Relaxed structures: SrMgIrO6

One point defect at a time was put into SrMgIrO6: O vacancy; Mg interstitial; Sr interstitial. The perfect cell has 27 atoms. Its lattice was held, and the atoms relaxed.

A neutral O vacancy in SrMgIrO6 (P312), 27-atom cell, relaxed in r2SCAN:
26
Lattice="2.6036 -4.5096 -5.2937 -5.2072 0 -5.2937 2.6036 4.5096 -5.2937" pbc="T T T"
O -1.097 1.712 -12.159
O -0.865 -1.718 -12.105
Sr -0.222 0.103 -10.585
O -1.5 -2.723 -9.202
O 0.988 -1.571 -9.101
O 1.11 1.562 -9.112
O 3.356 0.13 -8.966
O -1.77 2.722 -8.984
O -1.858 0.115 -8.882
Ir 0.092 -2.798 -8.158
Mg -2.613 -1.518 -7.989
Ir 2.616 1.527 -7.965
Mg -0.004 2.76 -8.038
Mg 2.682 -1.449 -7.891
Ir -2.625 1.49 -7.848
O 1.594 -2.913 -7.002
O 1.921 0.143 -6.875
O 1.677 2.79 -6.941
O -0.915 -2.116 -6.823
O -3.139 0.075 -6.755
O -1.065 1.707 -6.765
Sr -5.167 0.003 -5.317
Sr -0.016 -0.029 -5.319
O 0.857 -1.693 -3.738
O 1.04 1.518 -3.593
O -2.214 0.052 -3.465

A neutral O vacancy in SrMgIrO6 (P312), 27-atom cell, relaxed in PBEsol:
26
Lattice="2.6008 -4.5047 -5.269 -5.2016 0 -5.269 2.6008 4.5047 -5.269" pbc="T T T"
O -1.088 1.691 -12.1
O -0.854 -1.715 -12.023
Sr -0.243 0.105 -10.526
O -1.498 -2.732 -9.156
O 0.995 -1.565 -9.077
O 1.101 1.536 -9.075
O -1.867 0.115 -8.853
O 3.363 0.133 -8.936
O -1.786 2.743 -8.934
Ir 0.099 -2.788 -8.126
Mg -0.008 2.751 -8.004
Mg -2.615 -1.515 -7.943
Mg 2.692 -1.441 -7.851
Ir 2.612 1.526 -7.932
Ir -2.624 1.486 -7.804
O 1.597 -2.918 -6.974
O 1.681 2.797 -6.909
O -0.896 -2.078 -6.794
O 1.913 0.143 -6.839
O -3.175 0.075 -6.721
O -1.055 1.664 -6.734
Sr -5.168 0.001 -5.289
Sr 0.024 -0.015 -5.29
O 0.849 -1.685 -3.728
O 1.031 1.512 -3.574
O -2.208 0.052 -3.455

A neutral Mg interstitial in SrMgIrO6 (P312), 27-atom cell, relaxed in r2SCAN:
{"group": "R32", "cell": {"a": 9.019, "c": 15.881}, "sites": [["Ir", "9d", 0, 0.6656, 0], ["Mg", "3a", 0, 0, 0], ["Mg", "9d", 0, 0.3337, 0], ["O", "18f", 0.0785, 0.5525, 0.931], ["O", "18f", 0.089, 0.5574, 0.2703], ["O", "18f", 0.1044, 0.877, 0.9344], ["Sr", "3b", 0, 0, 0.5], ["Sr", "6c", 0, 0, 0.1815]]}

A neutral Mg interstitial in SrMgIrO6 (P312), 27-atom cell, relaxed in PBEsol:
{"group": "R32", "cell": {"a": 9.009, "c": 15.807}, "sites": [["Ir", "9e", 0, 0.6664, 0.5], ["Mg", "3b", 0, 0, 0.5], ["Mg", "9e", 0, 0.3346, 0.5], ["O", "18f", 0.0811, 0.5548, 0.4311], ["O", "18f", 0.0901, 0.5575, 0.7696], ["O", "18f", 0.1039, 0.8768, 0.4338], ["Sr", "3a", 0, 0, 0], ["Sr", "6c", 0, 0, 0.3185]]}

A neutral Sr interstitial in SrMgIrO6 (P312), 27-atom cell, relaxed in r2SCAN:
{"group": "R32", "cell": {"a": 9.019, "c": 15.881}, "sites": [["Ir", "9d", 0, 0.3324, 0], ["Mg", "3a", 0, 0, 0], ["Mg", "6c", 0, 0, 0.3135], ["O", "18f", 0.0662, 0.2106, 0.9295], ["O", "18f", 0.0864, 0.2326, 0.2598], ["O", "18f", 0.0969, 0.2171, 0.6081], ["Sr", "3b", 0, 0, 0.5], ["Sr", "9e", 0, 0.6306, 0.5]]}

A neutral Sr interstitial in SrMgIrO6 (P312), 27-atom cell, relaxed in PBEsol:
{"group": "R32", "cell": {"a": 9.009, "c": 15.807}, "sites": [["Ir", "9d", 0, 0.3329, 0], ["Mg", "3a", 0, 0, 0], ["Mg", "6c", 0, 0, 0.313], ["O", "18f", 0.0694, 0.2129, 0.9294], ["O", "18f", 0.0895, 0.234, 0.2598], ["O", "18f", 0.0965, 0.2173, 0.6074], ["Sr", "3b", 0, 0, 0.5], ["Sr", "9e", 0, 0.632, 0.5]]}
